Relaxed structures: SiN2

A uniaxial stress strained SiN2 along [111]. Positive strain is tensile. The atoms and the rest of the lattice relaxed, so that the only stress is the imposed one.

SiN2 (Pa-3), relaxed in N12 (VASP):
{"group": "Pa-3", "cell": {"a": 4.396}, "sites": [["N", "8c", 0.0956, 0.5956, 0.9044], ["Si", "4a", 0, 0, 0]]}

SiN2 (Pa-3), -2% uniaxial strain along [111], relaxed in r2SCAN (our DFT code):
{"group": "R-3", "cell": {"a": 6.291, "c": 7.536}, "sites": [["N", "6c", 0, 0, 0.4031], ["N", "18f", 0.0396, 0.7696, 0.8658], ["Si", "3a", 0, 0, 0], ["Si", "9e", 0, 0.5, 0]]}

SiN2 (Pa-3), -2% uniaxial strain along [111], relaxed in PBEsol (our DFT code):
{"group": "R-3", "cell": {"a": 6.294, "c": 7.538}, "sites": [["N", "6c", 0, 0, 0.0961], ["N", "18f", 0.0408, 0.7702, 0.3655], ["Si", "3b", 0, 0, 0.5], ["Si", "9d", 0, 0.5, 0.5]]}

SiN2 (Pa-3), -2% uniaxial strain along [111], relaxed in N12 (VASP):
{"group": "R-3", "cell": {"a": 6.229, "c": 7.461}, "sites": [["N", "6c", 0, 0, 0.4032], ["N", "18f", 0.0398, 0.7697, 0.8657], ["Si", "3a", 0, 0, 0], ["Si", "9e", 0, 0.5, 0]]}

SiN2 (Pa-3), -2% uniaxial strain along [111], relaxed in r2SCAN+D3(BJ) (our DFT code):
{"group": "R-3", "cell": {"a": 6.272, "c": 7.513}, "sites": [["N", "6c", 0, 0, 0.403], ["N", "18f", 0.0395, 0.7696, 0.8658], ["Si", "3a", 0, 0, 0], ["Si", "9e", 0, 0.5, 0]]}

SiN2 (Pa-3), -1% uniaxial strain along [111], relaxed in r2SCAN (our DFT code):
{"group": "R-3", "cell": {"a": 6.285, "c": 7.613}, "sites": [["N", "6c", 0, 0, 0.4037], ["N", "18f", 0.0393, 0.7696, 0.8655], ["Si", "3a", 0, 0, 0], ["Si", "9e", 0, 0.5, 0]]}

SiN2 (Pa-3), -1% uniaxial strain along [111], relaxed in PBEsol (our DFT code):
{"group": "R-3", "cell": {"a": 6.287, "c": 7.615}, "sites": [["N", "6c", 0, 0, 0.4045], ["N", "18f", 0.0405, 0.7702, 0.8652], ["Si", "3a", 0, 0, 0], ["Si", "9e", 0, 0.5, 0]]}

SiN2 (Pa-3), -1% uniaxial strain along [111], relaxed in N12 (VASP):
{"group": "R-3", "cell": {"a": 6.222, "c": 7.537}, "sites": [["N", "6c", 0, 0, 0.0962], ["N", "18f", 0.0395, 0.7697, 0.3655], ["Si", "3b", 0, 0, 0.5], ["Si", "9d", 0, 0.5, 0.5]]}

SiN2 (Pa-3), -1% uniaxial strain along [111], relaxed in r2SCAN+D3(BJ) (our DFT code):
{"group": "R-3", "cell": {"a": 6.265, "c": 7.59}, "sites": [["N", "6c", 0, 0, 0.0964], ["N", "18f", 0.0392, 0.7695, 0.3655], ["Si", "3b", 0, 0, 0.5], ["Si", "9d", 0, 0.5, 0.5]]}

SiN2 (Pa-3), +1% uniaxial strain along [111], relaxed in r2SCAN (our DFT code):
{"group": "R-3", "cell": {"a": 6.274, "c": 7.767}, "sites": [["N", "6c", 0, 0, 0.4048], ["N", "18f", 0.0388, 0.7695, 0.865], ["Si", "3a", 0, 0, 0], ["Si", "9e", 0, 0.5, 0]]}

SiN2 (Pa-3), +1% uniaxial strain along [111], relaxed in PBEsol (our DFT code):
{"group": "R-3", "cell": {"a": 6.275, "c": 7.769}, "sites": [["N", "6c", 0, 0, 0.4058], ["N", "18f", 0.04, 0.7701, 0.8647], ["Si", "3a", 0, 0, 0], ["Si", "9e", 0, 0.5, 0]]}

SiN2 (Pa-3), +1% uniaxial strain along [111], relaxed in N12 (VASP):
{"group": "R-3", "cell": {"a": 6.211, "c": 7.689}, "sites": [["N", "6c", 0, 0, 0.405], ["N", "18f", 0.039, 0.7696, 0.865], ["Si", "3a", 0, 0, 0], ["Si", "9e", 0, 0.5, 0]]}

SiN2 (Pa-3), +1% uniaxial strain along [111], relaxed in r2SCAN+D3(BJ) (our DFT code):
{"group": "R-3", "cell": {"a": 6.255, "c": 7.743}, "sites": [["N", "6c", 0, 0, 0.4048], ["N", "18f", 0.0387, 0.7694, 0.865], ["Si", "3a", 0, 0, 0], ["Si", "9e", 0, 0.5, 0]]}

SiN2 (Pa-3), +2% uniaxial strain along [111], relaxed in r2SCAN (our DFT code):
{"group": "R-3", "cell": {"a": 6.27, "c": 7.844}, "sites": [["N", "6c", 0, 0, 0.4054], ["N", "18f", 0.0387, 0.7695, 0.8648], ["Si", "3a", 0, 0, 0], ["Si", "9e", 0, 0.5, 0]]}

SiN2 (Pa-3), +2% uniaxial strain along [111], relaxed in PBEsol (our DFT code):
{"group": "R-3", "cell": {"a": 6.271, "c": 7.846}, "sites": [["N", "6c", 0, 0, 0.4064], ["N", "18f", 0.0398, 0.77, 0.8645], ["Si", "3a", 0, 0, 0], ["Si", "9e", 0, 0.5, 0]]}

SiN2 (Pa-3), +2% uniaxial strain along [111], relaxed in LDA (VASP):
{"group": "R-3", "cell": {"a": 6.241, "c": 7.81}, "sites": [["N", "6c", 0, 0, 0.4065], ["N", "18f", 0.04, 0.7701, 0.8644], ["Si", "3a", 0, 0, 0], ["Si", "9e", 0, 0.5, 0]]}

SiN2 (Pa-3), +2% uniaxial strain along [111], relaxed in N12 (VASP):
{"group": "R-3", "cell": {"a": 6.206, "c": 7.766}, "sites": [["N", "6c", 0, 0, 0.4056], ["N", "18f", 0.0388, 0.7696, 0.8647], ["Si", "3a", 0, 0, 0], ["Si", "9e", 0, 0.5, 0]]}

SiN2 (Pa-3), +2% uniaxial strain along [111], relaxed in r2SCAN+D3(BJ) (our DFT code):
{"group": "R-3", "cell": {"a": 6.251, "c": 7.82}, "sites": [["N", "6c", 0, 0, 0.4053], ["N", "18f", 0.0385, 0.7694, 0.8648], ["Si", "3a", 0, 0, 0], ["Si", "9e", 0, 0.5, 0]]}

SiN2 (Pa-3), +2% uniaxial strain along [111], other dimensions held, relaxed in r2SCAN (our DFT code):
{"group": "R-3", "cell": {"a": 6.279, "c": 7.844}, "sites": [["N", "6c", 0, 0, 0.4053], ["N", "18f", 0.0388, 0.7695, 0.8648], ["Si", "3a", 0, 0, 0], ["Si", "9e", 0, 0.5, 0]]}

SiN2 (Pa-3), +2% uniaxial strain along [111], other dimensions held, relaxed in PBEsol (our DFT code):
{"group": "R-3", "cell": {"a": 6.281, "c": 7.846}, "sites": [["N", "6c", 0, 0, 0.4063], ["N", "18f", 0.0399, 0.7701, 0.8645], ["Si", "3a", 0, 0, 0], ["Si", "9e", 0, 0.5, 0]]}

SiN2 (Pa-3), +2% uniaxial strain along [111], other dimensions held, relaxed in N12 (VASP):
{"group": "R-3", "cell": {"a": 6.216, "c": 7.766}, "sites": [["N", "6c", 0, 0, 0.4055], ["N", "18f", 0.0389, 0.7696, 0.8648], ["Si", "3a", 0, 0, 0], ["Si", "9e", 0, 0.5, 0]]}

SiN2 (Pa-3), +2% uniaxial strain along [111], other dimensions held, relaxed in r2SCAN+D3(BJ) (our DFT code):
{"group": "R-3", "cell": {"a": 6.26, "c": 7.82}, "sites": [["N", "6c", 0, 0, 0.4053], ["N", "18f", 0.0386, 0.7694, 0.8648], ["Si", "3a", 0, 0, 0], ["Si", "9e", 0, 0.5, 0]]}
